Relaxed structures: IrO2

In IrO2, one O atom in 16 was replaced by N, F or Br. All runs used one cell of 24 atoms, in which the atoms and the lattice relaxed.

Br substituting for O in IrO2 (P42/mnm), 1 in 16, relaxed in PBE (VASP):
24
Lattice="-4.4959 4.6081 0 -4.66 -4.7775 0 4.5779 0.0847 6.4489" pbc="T T T"
O -3.749 -0.961 1.635
O -5.572 0.672 1.648
O -0.858 0.928 1.614
Ir -2.271 2.307 1.578
O -3.537 3.855 1.621
Ir -2.405 -2.422 1.729
O -3.274 1.407 3.119
Ir -4.62 -0.096 3.216
Ir -0.042 -0.011 3.229
O -1.373 3.174 3.185
O -3.356 -3.285 3.326
O -1.455 -1.519 3.259
Ir -2.323 2.271 4.715
O -0.94 -3.765 4.83
O 0.829 -0.876 4.809
O -3.619 -0.838 4.824
O -0.994 0.757 4.796
Ir -2.354 -2.386 4.867
Ir 0.054 -4.469 6.447
O 1.335 -3.035 6.447
O -1.434 -1.499 6.447
Ir -0.044 -0.042 6.447
O 1.448 1.422 6.447
Br -0.938 2.954 6.447
